Relaxed structures: Cu2AlGaO4

One point defect at a time was put into Cu2AlGaO4: Ga-on-Cu antisite; Al vacancy; O interstitial. The perfect cell has 32 atoms. Its lattice was held, and the atoms relaxed.

A neutral Ga-on-Cu antisite in Cu2AlGaO4 (P-3m1), 32-atom cell, relaxed in PBEsol (VASP):
32
Lattice="-2.9116 -5.043 0 5.8232 0 0 0 0 11.3681" pbc="T T T"
Al -1.446 -2.528 0.034
Al 1.462 -2.527 0.028
Al 0.008 -0.007 0.039
Al 2.917 -0.004 0
O 0.002 -3.389 0.962
O 2.92 -3.367 0.952
O 1.48 -0.833 0.96
O 4.36 -0.837 0.956
Cu 0 -3.413 2.794
Cu 2.932 -3.373 2.792
Cu 1.499 -0.823 2.794
Cu 4.351 -0.835 2.795
O 0.011 -3.398 4.621
O 2.932 -3.377 4.626
O 1.489 -0.841 4.622
O 4.369 -0.846 4.628
Ga -1.438 -2.537 5.636
Ga 1.477 -2.538 5.63
Ga 0.017 -0.015 5.632
Ga 2.925 -0.011 5.681
O 0.037 -1.711 6.6
O -1.454 -4.212 6.707
O 1.471 -4.201 6.693
O 2.922 -1.699 6.697
Cu -1.502 -4.204 8.562
Cu 1.478 -4.196 8.561
Cu 2.944 -1.697 8.561
Ga -0.338 -1.401 8.551
O -1.457 -4.206 10.42
O 1.459 -4.195 10.432
O 2.912 -1.688 10.428
O 0.023 -1.7 10.518

A neutral O interstitial in Cu2AlGaO4 (P-3m1), 32-atom cell, relaxed in PBEsol (VASP):
{"group": "P3m1", "cell": {"a": 5.823, "c": 11.368}, "sites": [["Al", "1a", 0, 0, 0.9978], ["Al", "3d", 0.5003, 0.0005, 0.0108], ["Cu", "1b", "1/3", "2/3", 0.7607], ["Cu", "1c", "2/3", "1/3", 0.254], ["Cu", "3d", 0.1621, 0.3242, 0.2537], ["Cu", "3d", 0.3695, 0.1847, 0.7612], ["Ga", "1a", 0, 0, 0.519], ["Ga", "3d", 0.0004, 0.5002, 0.5031], ["O", "1a", 0, 0, 0.7633], ["O", "1b", "1/3", "2/3", 0.5982], ["O", "1b", "1/3", "2/3", 0.9235], ["O", "1c", "2/3", "1/3", 0.0947], ["O", "1c", "2/3", "1/3", 0.4132], ["O", "3d", 0.1643, 0.3285, 0.4168], ["O", "3d", 0.1654, 0.3308, 0.0902], ["O", "3d", 0.3469, 0.1734, 0.5964], ["O", "3d", 0.347, 0.1735, 0.9264]]}
